Relaxed structures: Ti2SeS

In Ti2SeS, one Ti atom in 16 was replaced by Nb or Pb. All runs used one cell of 32 atoms, in which the atoms and the lattice relaxed.

Nb substituting for Ti in Ti2SeS (Imm2), 1 in 16, relaxed in PBE:
32
Lattice="0 6.626 -5.8016 0 6.6321 5.8086 6.7 0.0031 5.8051" pbc="T T T"
Ti 0 5.009 -3.866
Nb 0 8.248 -3.863
S 1.688 6.618 -2.876
Ti 1.677 4.928 -0.956
Ti 1.67 8.324 -0.966
S 0 3.319 0.005
S 3.353 3.312 0.017
Se 0 6.625 -0.015
Se 3.345 6.633 -0.021
S 0 9.942 0.024
S 3.347 9.941 0.021
Ti 3.342 1.618 1.941
Ti 0 5.015 1.946
Ti 3.355 5.014 1.93
Ti 0 8.246 1.946
Ti 3.358 8.247 1.944
Ti 3.346 11.643 1.934
Se 1.698 3.334 2.894
Se 5.026 3.315 2.881
S 1.678 6.631 2.919
S 5.012 6.621 2.93
Se 1.674 9.944 2.884
Se 5.002 9.963 2.898
Ti 5.027 1.699 4.846
Ti 5.024 4.932 4.849
Ti 1.673 8.328 4.849
Ti 5.03 8.327 4.839
Ti 1.681 4.935 4.851
Ti 5.019 11.564 4.855
Se 0 6.615 5.756
Se 3.355 6.636 5.784
S 5.022 6.634 8.724

Pb substituting for Ti in Ti2SeS (Imm2), 1 in 16, relaxed in PBE:
32
Lattice="0 6.7438 -5.8616 0 6.7594 5.8794 6.7802 0.0078 5.8705" pbc="T T T"
Ti 0 5.06 -3.923
Pb 0 8.372 -3.927
S 1.799 6.568 -2.842
Ti 1.736 5.029 -0.964
Ti 1.735 8.501 -0.933
S 0 3.568 -0.106
S 3.371 3.355 0.036
Se 0 6.784 -0.032
Se 3.401 6.778 0.006
S 0 10.103 0.029
S 3.409 10.106 0.045
Ti 3.421 1.653 1.984
Ti 0 5.137 1.952
Ti 3.397 5.113 1.965
Ti 0 8.402 1.965
Ti 3.359 8.405 1.993
Ti 3.383 11.864 1.974
Se 5.09 3.371 2.908
S 1.694 6.775 2.942
Se 1.69 10.122 2.917
Se 1.787 3.518 2.975
S 4.981 6.576 3.029
Se 4.993 10.269 2.984
Ti 5.087 1.733 4.864
Ti 1.753 5.018 4.926
Ti 5.044 5.037 4.907
Ti 1.693 8.484 4.873
Ti 5.045 8.509 4.937
Ti 5.027 11.77 4.935
Se 0 6.594 5.711
Se 3.379 6.785 5.876
S 5.086 6.782 8.812
